Relaxed structures: La2Rh4NiAs3

In La2Rh4NiAs3, every Ni atom was replaced by Fe, Co, Pd or Ir. Each began in the structure of La2Rh4NiAs3, and the atoms and the lattice relaxed within its symmetry.

La2Rh4NiAs3 (P-4m2), spin-polarized, relaxed in PBEsol:
{"group": "P-4m2", "cell": {"a": 4.189, "c": 10.043}, "sites": [["As", "1b", 0.5, 0.5, 0], ["As", "2g", 0, 0.5, 0.6365], ["La", "2g", 0, 0.5, 0.2386], ["Ni", "1a", 0, 0, 0], ["Rh", "1c", 0.5, 0.5, 0.5], ["Rh", "1d", 0, 0, 0.5], ["Rh", "2g", 0, 0.5, 0.8756]]}

La2Rh4NiAs3 (P-4m2), spin-polarized, relaxed in r2SCAN:
{"group": "P-4m2", "cell": {"a": 4.242, "c": 10.06}, "sites": [["As", "1b", 0.5, 0.5, 0], ["As", "2g", 0, 0.5, 0.6366], ["La", "2g", 0, 0.5, 0.2406], ["Ni", "1a", 0, 0, 0], ["Rh", "1c", 0.5, 0.5, 0.5], ["Rh", "1d", 0, 0, 0.5], ["Rh", "2g", 0, 0.5, 0.8781]]}

La2Rh4CoAs3 (P-4m2), spin-polarized, relaxed in r2SCAN:
{"group": "P-4m2", "cell": {"a": 4.232, "c": 10.163}, "sites": [["As", "1b", 0.5, 0.5, 0], ["As", "2g", 0, 0.5, 0.6362], ["Co", "1a", 0, 0, 0], ["La", "2g", 0, 0.5, 0.2452], ["Rh", "1c", 0.5, 0.5, 0.5], ["Rh", "1d", 0, 0, 0.5], ["Rh", "2g", 0, 0.5, 0.8779]]}

La2Rh4PdAs3 (P-4m2), relaxed in r2SCAN:
{"group": "P-4m2", "cell": {"a": 4.183, "c": 10.605}, "sites": [["As", "1b", 0.5, 0.5, 0], ["As", "2g", 0, 0.5, 0.6294], ["La", "2g", 0, 0.5, 0.2369], ["Pd", "1a", 0, 0, 0], ["Rh", "1c", 0.5, 0.5, 0.5], ["Rh", "1d", 0, 0, 0.5], ["Rh", "2g", 0, 0.5, 0.8527]]}

La2Rh4IrAs3 (P-4m2), relaxed in r2SCAN:
{"group": "P-4m2", "cell": {"a": 4.31, "c": 10.054}, "sites": [["As", "1b", 0.5, 0.5, 0], ["As", "2g", 0, 0.5, 0.6322], ["Ir", "1a", 0, 0, 0], ["La", "2g", 0, 0.5, 0.2493], ["Rh", "1c", 0.5, 0.5, 0.5], ["Rh", "1d", 0, 0, 0.5], ["Rh", "2g", 0, 0.5, 0.8752]]}
